Relaxed structures: BaAg2Al

Superlattices of BaAg2Al and SrAg2Al were built with (001) interfaces. Each has n planes of Ba and then n of Sr, and n was varied. Indices refer to the conventional cell of the ordered crystal (Cmcm). Each stands free: its atoms and lattice relaxed, so the two kinds of layer share one in-plane lattice. The two pure crystals are given unstrained, in the same structure.

BaAg2Al (Cmcm), relaxed in r2SCAN (VASP):
{"group": "Cmcm", "cell": {"a": 4.391, "b": 12.537, "c": 7.591}, "sites": [["Ag", "8f", 0, 0.3194, 0.5629], ["Al", "4c", 0, 0.2278, 0.25], ["Ba", "4c", 0, 0.0481, 0.75]]}

BaSrAg4Al2 (Amm2), 1 + 1 superlattice, relaxed in PBEsol (VASP):
{"group": "Amm2", "cell": {"a": 7.482, "b": 4.338, "c": 11.845}, "sites": [["Ag", "4c", 0.1898, 0, 0.6715], ["Ag", "4c", 0.3135, 0, 0.3268], ["Al", "2a", 0, 0, 0.2281], ["Al", "2b", 0.5, 0, 0.7733], ["Ba", "2a", 0, 0, 0.949], ["Sr", "2b", 0.5, 0, 0.053]]}

BaSrAg4Al2 (C2/m), 2 + 2 superlattice, relaxed in PBEsol (VASP):
{"group": "C2/m", "cell": {"a": 11.882, "b": 4.272, "c": 15.147, "beta": 90.35}, "sites": [["Ag", "4i", 0.1659, 0.5, 0.4708], ["Ag", "4i", 0.168, 0.5, 0.2844], ["Ag", "4i", 0.1782, 0.5, 0.777], ["Ag", "4i", 0.1797, 0.5, 0.9666], ["Al", "4i", 0.2261, 0, 0.3785], ["Al", "4i", 0.2351, 0, 0.8713], ["Ba", "4i", 0.0433, 0, 0.1249], ["Sr", "4i", 0.0532, 0, 0.624]]}

SrAg2Al (Cmcm), relaxed in PBEsol (VASP):
{"group": "Cmcm", "cell": {"a": 4.285, "b": 11.47, "c": 7.428}, "sites": [["Ag", "8f", 0, 0.3361, 0.5604], ["Al", "4c", 0, 0.2278, 0.25], ["Sr", "4c", 0, 0.0529, 0.75]]}
